Crystal record: Zn2SiO4 (Cmc21)

This crystal was derived from Mg2SiO4 (Cmc21) by replacing Mg by Zn.

Method
We optimised the atoms and lattice with plane-wave HSE06 in our DFT code, keeping the symmetry. We then ran PBEsol+U (Quantum ESPRESSO; U = 6 eV on Zn 3d with atomic projectors) on the result. For comparison we relaxed it with r2SCAN (our DFT code).

Computing times, on virtual CPUs of a shared AMD EPYC server
Method | k-points | One run
HSE06 (our DFT code) | 6×6×2 | 59 s on 2 CPUs
r2SCAN (our DFT code) | 10×10×3 | 2.1 min on 1 CPU
PBEsol+U (Quantum ESPRESSO) | 10×10×3 | not given
OFR2 (VASP) | 10×10×3 | not given
r2SCAN+D4 (our DFT code) | 10×10×3 | 60 s on 1 CPU
LC-ωPBE (our DFT code) | 6×6×2 | 1.7 min on 2 CPUs
HSE06+BSE (VASP) | 9×9×3 | not given
One run is the wall time to compute the 14-atom cell from scratch, at fixed geometry with those k-points, plus any analysis of its bands, orbitals and charges, which differs between methods. Semilocal runs correct the energies, forces and stresses of HSE06 (our DFT code) and LC-ωPBE (our DFT code) for a coarse k-mesh, and a single run's time leaves them out. The time of a method with +BSE in its name includes its semilocal bands and screening, but not the run whose gap it borrows.

A machine-learned potential finds that this structure, once disturbed, distorts and gains at least 74 meV per atom. The HSE06 k-mesh is coarse, which can put its gap about 0.05 eV off.

Structure
The crystal is orthorhombic (Cmc21). Its primitive cell in extended XYZ format, in Å:
14
Lattice="1.3779 -4.7878 0 1.3779 4.7878 0 0 0 9.5096" pbc="T T T"
O 1.378 -4.722 2.466
O 1.378 4.722 7.22
O 1.378 -2.485 3.405
O 1.378 2.485 8.16
O 1.378 -1.906 6.1
O 1.378 1.906 1.345
O 1.378 -0.437 9.311
O 1.378 0.437 4.556
Zn 1.378 -3.768 0.004
Zn 1.378 3.768 4.758
Zn 1.378 -1.367 1.55
Zn 1.378 1.367 6.304
Si 1.378 -1.186 7.741
Si 1.378 1.186 2.986

Stability
At 0 K, HSE06 finds no imaginary vibration at the zone centre, though PBEsol in our DFT code finds it unstable against strain.

Properties
Band gap (eV): HSE06 gives 4.18, r2SCAN gives 2.99, PBEsol+U gives 2.45
Formation energy (eV/atom): HSE06 gives −1.907, r2SCAN gives −2.024
Volume per atom (Å³): HSE06 gives 8.96, r2SCAN gives 8.95
Harmonic-mean electron mass (m_e): r2SCAN gives 0.293

In HSE06 the gap is indirect. LC-ωPBE typically makes a semiconductor's gap 4.5 eV too wide. The hybrid LC-ωPBE in our DFT code disagrees on the band gap, giving 9.91 eV. Excitons were added by the Bethe-Salpeter equation (HSE06+BSE, in VASP), on r2SCAN bands moved rigidly to the gap of HSE06. The equation's k-mesh and limited bands can put its refractive index 5% off, or 10% near the absorption edge. HSE06's gap is often 1 to 3 eV too narrow in a wide-gap crystal, and about 1 eV in a thin film, which puts the excitons too low by as much, and an index up to 15% too high. In HSE06+BSE, the mean refractive index at 589 nm is 1.97.

Experiment
A sample of this composition has been made, with a cell that fits I-42d (Marumo et al., 1971).